Crystal record: PtSn2S6 (P-3m1)

This crystal was modelled from VSn2S6 (P-3m1; itself made from SnS2 by substitution) by replacing V by Pt.

How was it computed?
PBE+D3(BJ): plane-wave DFT (GPAW), gave the structure
HSE03: hybrid DFT (VASP), at the PBE+D3(BJ) geometry
r2SCAN: meta-GGA DFT (VASP), at the PBE+D3(BJ) geometry

Computing times, on virtual CPUs of a shared server
Method | k-points | One run
PBE+D3(BJ) (GPAW) | 11×11×2 | 2.4 min on 4 CPUs
r2SCAN (VASP) | 11×11×2 | not given
HSE03 (VASP) | 6×6×1 | not given
One run is the wall time to compute the 9-atom cell from scratch, at fixed geometry with those k-points, plus any analysis of its bands, orbitals and charges, which differs between methods.

The HSE03 k-mesh misses a band edge, which was reached by a step of 0.18 eV along the PBE+D3(BJ) bands. Spin-orbit coupling is left out of the properties listed below, though the crystal holds Pt. The formation energy's elemental references include the S8 molecule. In PBE+D3(BJ), the valence edge lies off the points of symmetry and was only roughly located, which at times puts the hole mass 10% or more off.

Where are the atoms?
The crystal is trigonal (P-3m1). Its primitive cell in fractional coordinates:
a, b, c = 3.632, 3.632, 16.368 Å; α, β, γ = 90°, 90°, 120°
S 0.3333 0.6667 0.769
S 0.6667 0.3333 0.9277
S 0.3333 0.6667 0.0723
S 0.6667 0.3333 0.231
S 0.3333 0.6667 0.4129
S 0.6667 0.3333 0.5871
Pt 0 0 0
Sn 0 0 0.6781
Sn 0 0 0.3219

Sn has 6 S at 2.57 Å; Pt has 6 S at 2.41 Å.

What does the calculation predict?
Property | PBE+D3(BJ) | HSE03 | r2SCAN
Band gap (eV) | 0.61 | 1.12 | 0.86
Formation energy (eV/atom) | −0.514 | n/a | n/a
Volume per atom (Å³) | 20.78 | n/a | n/a
Harmonic-mean electron mass (m_e) | 0.414 | n/a | 0.419
Harmonic-mean hole mass (m_e) | 1.64 | n/a | 1.62

In PBE+D3(BJ) the gap is indirect; the valence edge is mainly S p; the conduction edge is mainly Sn s and S p.